AsIn3O6 (R3)

AsIn3O6 was built from BiIn3O6 (R3; itself made from In2O3 by substitution) by replacing Bi by As.

Structure relaxed by PBEsol in the program VASP. Also run on that structure: the hybrid HSE06@PBE (GPAW). Relaxed separately: the machine-learned potential SevenNet-0.

Computing times, on virtual CPUs of a shared server
Method | k-points | One run
PBEsol (VASP) | 5×5×5 | not given
HSE06@PBE (GPAW) | 3×3×3 | 4.9 min on 2 CPUs
SevenNet-0 | n/a | under 1 s on 1 CPU
One run is the wall time to compute the 10-atom cell from scratch, at fixed geometry with those k-points, plus any analysis of its bands, orbitals and charges, which differs between methods.

A machine-learned potential finds that this structure, once disturbed, distorts and gains at least 11 meV per atom. In PBEsol, the valence edge lies off the points of symmetry and was only roughly located, which at times puts the hole mass 10% or more off.

{"space_group": "R3 (No. 146, hexagonal axes)", "abc_angstrom": [5.515, 5.515, 14.501], "angles": [90, 90, 120], "sites": [["O", "9b", 0.6653, 0.037, 0.0834], ["O", "9b", 0.2914, 0.0009, 0.252], ["In", "3a", 0, 0, 0.6439], ["In", "3a", 0, 0, 0.8574], ["In", "3a", 0, 0, 0.1401], ["As", "3a", 0, 0, 0.3524]]}

In has 6 O at 2.12 to 2.28 Å; As has 6 O at 2.16 to 2.17 Å.

Property | Method and value
Band gap (eV) | PBEsol gives 1.81, HSE06@PBE gives 2.76
Formation energy (eV/atom) | PBEsol gives −1.451, SevenNet-0 gives −1.376
Volume per atom (Å³) | PBEsol gives 12.73, SevenNet-0 gives 13.32
Bulk modulus (GPa) | SevenNet-0 gives 98
Harmonic-mean electron mass (m_e) | PBEsol gives 2.916
Harmonic-mean hole mass (m_e) | PBEsol gives 2.47

In PBEsol the gap is indirect; the valence edge is mainly O p and As s; the conduction edge is mainly O p and In s. Local-orbital PBE in the program SIESTA disagrees on the harmonic-mean electron mass, giving 3.760 m_e.

At 0 K, SevenNet-0 finds it unstable, with imaginary vibration in a supercell of 80 atoms (down to 96i cm⁻¹).